Monoclinic LaAgW2O8 from first principles

The starting structure is that of ErAgW2O8 (C2/m), with Er replaced by La.

Method
The geometry is from PBEsol (VASP, 520 eV cutoff) under symmetry constraints. Single-point runs followed with the hybrid HSE06@PBE (GPAW). Values from the machine-learned potential PET-OMAD-S follow a separate relaxation.

Computing times, on virtual CPUs of a shared server
Method | k-points | One run
PBEsol (VASP) | 3×3×4 | not given
SCAN (VASP) | 3×3×4 | not given
HSE06@PBE (GPAW) | 2×2×2 | 5.7 min on 8 CPUs
PET-OMAD-S | n/a | under 1 s on 1 CPU
One run is the wall time to compute the 24-atom cell from scratch, at fixed geometry with those k-points, plus any analysis of its bands, orbitals and charges, which differs between methods.

Spin-orbit coupling is left out of the properties listed below, though the crystal holds W. In PBEsol, the conduction edge lies off the points of symmetry and was only roughly located, which at times puts the electron mass 10% or more off.

Properties
Band gap (eV): PBEsol gives 2.75, HSE06@PBE gives 4.71
Formation energy (eV/atom): PBEsol gives −2.307
Volume per atom (Å³): PBEsol gives 13.62, PET-OMAD-S gives 14.00
Harmonic-mean electron mass (m_e): PBEsol gives 1.410
Highest TO phonon at Γ (cm⁻¹): PBEsol gives 918, PET-OMAD-S gives 908

In PBEsol the gap is indirect; the valence edge is mainly Ag d and O p; the conduction edge is mainly W d.

Stability
At 0 K, PBEsol finds a vibration that is very soft or unstable.

Structure
{"space_group": "C2/m (No. 12)", "abc_angstrom": [10.297, 11.134, 7.336], "angles": [90, 128.99, 90], "sites": [["O", "4i", 0.0192, 0, 0.3372], ["O", "8j", 0.1801, 0.1247, 0.0999], ["O", "4i", 0.4464, 0, 0.1539], ["O", "8j", 0.2766, 0.3808, 0.2369], ["O", "8j", 0.0524, 0.257, 0.3638], ["Ag", "4i", 0.2995, 0, 0.4808], ["La", "4g", 0, 0.3012, 0], ["W", "4i", 0.784, 0, 0.0183], ["W", "4h", 0, 0.1586, 0.5]]}